Relaxed structures: MoO3

Biaxial strain was applied to a sheet of MoO3 in its plane. Positive strain is tensile. Only the atoms relaxed in the strained cells.

A sheet of MoO3, relaxed in r2SCAN (VASP) (doubtful):
8
Lattice="3.6728 0 0 0 3.8908 0 0 0 19.2678" pbc="T T F"
O 0.918 0.13 6.49
Mo 0.918 0.278 8.153
O 0.918 2.018 8.383
O 2.755 3.882 8.699
O 0.918 0.008 10.569
O 2.755 1.872 10.885
Mo 2.755 3.613 11.115
O 2.755 3.761 12.778

A sheet of MoO3, relaxed in WC (SIESTA):
8
Lattice="3.6943 0 0 0 3.8514 0 0 0 19.2678" pbc="T T F"
O 0.924 0.119 6.488
Mo 0.924 0.246 8.172
O 0.924 2.011 8.413
O 2.771 3.843 8.708
O 0.924 0.008 10.559
O 2.771 1.841 10.855
Mo 2.771 3.606 11.096
O 2.771 3.733 12.78

A sheet of MoO3, -2% biaxial strain in its plane, relaxed in r2SCAN (VASP) (doubtful):
8
Lattice="3.5991 0 0 0 3.8132 0 0 0 19.2678" pbc="T T F"
O 0.9 0.122 6.414
Mo 0.9 0.232 8.08
O 0.9 1.976 8.349
O 2.699 3.781 8.673
O 0.9 0.033 10.595
O 2.699 1.837 10.918
Mo 2.699 3.581 11.188
O 2.699 3.691 12.854

A sheet of MoO3, -2% biaxial strain in its plane, relaxed in PBEsol (Quantum ESPRESSO):
8
Lattice="3.5983 0 0 0 3.7774 0 0 0 19.2678" pbc="T T F"
O 0.9 0.111 6.426
Mo 0.9 0.206 8.093
O 0.9 1.957 8.369
O 2.699 3.744 8.678
O 0.9 0.033 10.59
O 2.699 1.82 10.899
Mo 2.699 3.572 11.175
O 2.699 3.666 12.842

A sheet of MoO3, -2% biaxial strain in its plane, relaxed in WC (SIESTA):
8
Lattice="3.6207 0 0 0 3.7742 0 0 0 19.2678" pbc="T T F"
O 0.905 0.11 6.413
Mo 0.905 0.193 8.098
O 0.905 1.96 8.387
O 2.716 3.743 8.685
O 0.905 0.031 10.583
O 2.716 1.814 10.881
Mo 2.716 3.581 11.169
O 2.716 3.665 12.855

A sheet of MoO3, -1% biaxial strain in its plane, relaxed in r2SCAN (VASP):
8
Lattice="3.6358 0 0 0 3.8521 0 0 0 19.2678" pbc="T T F"
O 0.909 0.127 6.454
Mo 0.909 0.256 8.119
O 0.909 1.999 8.367
O 2.727 3.831 8.687
O 0.909 0.021 10.581
O 2.727 1.854 10.9
Mo 2.727 3.596 11.149
O 2.727 3.725 12.813

A sheet of MoO3, -1% biaxial strain in its plane, relaxed in PBEsol (Quantum ESPRESSO):
8
Lattice="3.635 0 0 0 3.816 0 0 0 19.2678" pbc="T T F"
O 0.909 0.114 6.464
Mo 0.909 0.229 8.13
O 0.909 1.979 8.384
O 2.726 3.793 8.689
O 0.909 0.023 10.578
O 2.726 1.837 10.884
Mo 2.726 3.587 11.137
O 2.726 3.702 12.803

A sheet of MoO3, -1% biaxial strain in its plane, relaxed in WC (SIESTA):
8
Lattice="3.6577 0 0 0 3.8127 0 0 0 19.2678" pbc="T T F"
O 0.914 0.115 6.453
Mo 0.914 0.22 8.138
O 0.914 1.986 8.401
O 2.743 3.792 8.698
O 0.914 0.021 10.57
O 2.743 1.826 10.867
Mo 2.743 3.593 11.13
O 2.743 3.697 12.815

A sheet of MoO3, +1% biaxial strain in its plane, relaxed in r2SCAN (VASP) (doubtful):
8
Lattice="3.7093 0 0 0 3.9299 0 0 0 19.2678" pbc="T T F"
O 0.927 0.132 6.523
Mo 0.927 0.301 8.185
O 0.927 2.039 8.396
O 2.782 0.007 8.711
O 0.927 3.923 10.557
O 2.782 1.891 10.872
Mo 2.782 3.628 11.083
O 2.782 3.798 12.744

A sheet of MoO3, +1% biaxial strain in its plane, relaxed in PBEsol (Quantum ESPRESSO):
8
Lattice="3.7085 0 0 0 3.8931 0 0 0 19.2678" pbc="T T F"
O 0.927 0.117 6.535
Mo 0.927 0.276 8.198
O 0.927 2.022 8.411
O 2.781 0.005 8.714
O 0.927 3.888 10.554
O 2.781 1.871 10.857
Mo 2.781 3.617 11.07
O 2.781 3.776 12.733

A sheet of MoO3, +1% biaxial strain in its plane, relaxed in WC (SIESTA):
8
Lattice="3.7316 0 0 0 3.8897 0 0 0 19.2678" pbc="T T F"
O 0.933 0.116 6.521
Mo 0.933 0.266 8.203
O 0.933 2.029 8.424
O 2.799 0.004 8.718
O 0.933 3.886 10.55
O 2.799 1.861 10.843
Mo 2.799 3.623 11.065
O 2.799 3.774 12.747

A sheet of MoO3, +2% biaxial strain in its plane, relaxed in r2SCAN (VASP) (doubtful):
8
Lattice="3.746 0 0 0 3.9688 0 0 0 19.2678" pbc="T T F"
O 0.936 0.13 6.556
Mo 0.936 0.322 8.215
O 0.936 2.057 8.408
O 2.809 0.023 8.724
O 0.936 3.946 10.544
O 2.809 1.912 10.86
Mo 2.809 3.647 11.053
O 2.809 3.839 12.712

A sheet of MoO3, +2% biaxial strain in its plane, relaxed in PBEsol (Quantum ESPRESSO):
8
Lattice="3.7452 0 0 0 3.9316 0 0 0 19.2678" pbc="T T F"
O 0.936 0.117 6.567
Mo 0.936 0.3 8.227
O 0.936 2.042 8.422
O 2.809 0.022 8.725
O 0.936 3.91 10.543
O 2.809 1.89 10.846
Mo 2.809 3.631 11.04
O 2.809 3.815 12.701

A sheet of MoO3, +2% biaxial strain in its plane, relaxed in WC (SIESTA):
8
Lattice="3.7685 0 0 0 3.9282 0 0 0 19.2678" pbc="T T F"
O 0.942 0.124 6.552
Mo 0.942 0.299 8.232
O 0.942 2.058 8.435
O 2.826 0.026 8.728
O 0.942 3.903 10.54
O 2.826 1.87 10.833
Mo 2.826 3.629 11.036
O 2.826 3.804 12.716
